Pd2Ge3 (P63/mmc)

This crystal was derived from Pd2Sn3 (P63/mmc) by replacing Sn by Ge.

How was it computed?
Structure relaxed by r2SCAN in our DFT code. Relaxed separately: the hybrid HSE06 (our DFT code), PBEsol (our DFT code) and the machine-learned potential PET-OMat-S.

Computing times, on virtual CPUs of a shared AMD EPYC server
Method | k-points | One run
r2SCAN (our DFT code) | 10×10×3 | 47 s on 1 CPU
r2SCAN (VASP) | 10×10×3 | not given
PBEsol (our DFT code) | 10×10×3 | 28 s on 1 CPU
r2SCAN (our DFT code, second run) | 10×10×3 | 39 s on 1 CPU
rMS-RPBEl (VASP) | 10×10×3 | not given
HSE06 (our DFT code) | 10×10×3 | 34 s on 12 CPUs
PET-OMat-S | n/a | under 1 s on 1 CPU
PBEsol+DMFT (w2dynamics) | 10×10×4 | not given
One run is the wall time to compute the 10-atom cell from scratch, at fixed geometry with those k-points, plus any analysis of its bands, orbitals and charges, which differs between methods. DMFT's k-points and times are for primitive cells, which can have fewer atoms, and one run covers its bands and all the iterations of its loop.

HSE06 tends to make a metal's bands too wide and its moments too large, so a GGA is often nearer to measurement. The density of states is a broadened average over interpolated bands, and can be 20% or more from the value at the Fermi level itself.

What does the calculation predict?
Property | r2SCAN | HSE06 | PBEsol | PET-OMat-S
Formation energy (eV/atom) | −0.214 | −0.325 | −0.316 | −0.272
Volume per atom (Å³) | 17.59 | 17.49 | 17.33 | 18.25
Bulk modulus (GPa) | n/a | 116 | 121 | 96
Density of states at E_F (states/eV per atom) | 0.33 | 0.28 | 0.35 | n/a
Highest phonon at Γ (cm⁻¹) | n/a | 225 | 225 | 192

It has no band gap in r2SCAN, and the states at the Fermi level are mainly Ge p and Pd d. It has none in HSE06 either. Dynamical mean-field theory (PBEsol+DMFT in w2dynamics; U = 5.1 eV and J = 0.7 eV on Pd d) describes the paramagnet at 600 K. Such results depend on U and J. The paramagnet is a Fermi liquid. It has a mass enhancement of 1.0 and no large unscreened d moment.

What is known of its stability?
At 0 K, PBEsol finds no imaginary vibration at the zone centre.

Where are the atoms?
The crystal is hexagonal (P63/mmc). Its primitive cell in extended XYZ format, in Å:
10
Lattice="2.0049 0 3.4726 -4.0098 0 0 0 -12.6293 0" pbc="T T T"
Pd -2.005 -1.811 1.158
Pd 0 -10.818 2.315
Pd 0 -8.126 2.315
Pd -2.005 -4.503 1.158
Ge 0 -3.157 0
Ge 0 -9.472 0
Ge -2.005 -7.095 1.158
Ge 0 -5.534 2.315
Ge 0 -0.781 2.315
Ge -2.005 -11.849 1.158